MgZn3Ge4O12 (C2)

This crystal was built from MgGeO3 (C2/c) by replacing 75% of the Mg by Zn in an ordered pattern.

How was it computed?
Quantum ESPRESSO relaxed the cell in PBEsol, with GBRV 1.5 ultrasoft PBEsol pseudopotentials, cutoffs of 45 Ry for the orbitals and 360 Ry for the density, and Gaussian smearing of 0.02 eV. That geometry also served for the hybrid HSE06@PBE (GPAW). A copy was also relaxed with the machine-learned potential MACE-MPA-0.

Computing times, on virtual CPUs of a shared server
Method | k-points | One run
PBEsol (Quantum ESPRESSO) | 3×3×4 | 2.8 min on 4 CPUs
r2SCAN (VASP) | 3×3×4 | not given
HSE06@PBE (GPAW) | 2×2×2 | not given
MACE-MPA-0 | n/a | under 1 s on 1 CPU
One run is the wall time to compute the 20-atom cell from scratch, at fixed geometry with those k-points, plus any analysis of its bands, orbitals and charges, which differs between methods.

Where are the atoms?
Monoclinic, C2 (No. 5), with a = 9.713 Å, b = 9.037 Å, c = 5.182 Å, β = 102.3°
O 4c (0.140, 0.569, 0.335), 4c (0.139, 0.432, 0.834), 4c (0.383, 0.245, 0.136), 4c (0.118, 0.255, 0.361), 4c (0.116, 0.910, 0.381), 4c (0.384, 0.587, 0.115)
Zn 2b (0, 0.094, 1/2), 2b (0, 0.733, 1/2), 2a (0, 0.267, 0)
Mg 2a (0, 0.907, 0)
Ge 4c (0.200, 0.407, 0.531), 4c (0.199, 0.594, 0.031)

What does the calculation predict?
Property | PBEsol | HSE06@PBE | MACE-MPA-0
Band gap (eV) | 2.12 | 4.09 | n/a
Formation energy (eV/atom) | −1.768 | n/a | −1.862
Volume per atom (Å³) | 11.11 | n/a | 12.22
Bulk modulus (GPa) | n/a | n/a | 65

In PBEsol the gap is indirect; the valence edge is mainly O p; the conduction edge is mainly Ge s, O s and Zn s. The force field rigid-ion Morse has no result, as it relaxes the crystal to another structure.

What is known of its stability?
At 0 K, MACE-MPA-0 finds no imaginary vibration in a supercell of 40 atoms.